Relaxed structures: Fe3Ge

Films of Fe3Ge with (111) faces were cut to different thicknesses. Each has the bulk's composition, and bare surfaces. The in-plane lattice was held at the bulk's, and all atoms relaxed.

The (111) surface of Fe3Ge (Pm-3m), 4.1 Å film, spin-polarized, relaxed in PBEsol (GPAW):
8
Lattice="5.0872 0 0 -2.5436 4.4056 0 0 0 15.0693" pbc="T T F"
Ge 2.544 1.469 6.266
Fe 0 1.471 6.58
Fe -1.27 3.67 6.58
Fe 1.27 3.67 6.58
Fe 1.274 0.736 8.489
Fe 3.813 0.736 8.489
Fe 2.544 2.935 8.489
Ge 0 2.937 8.803
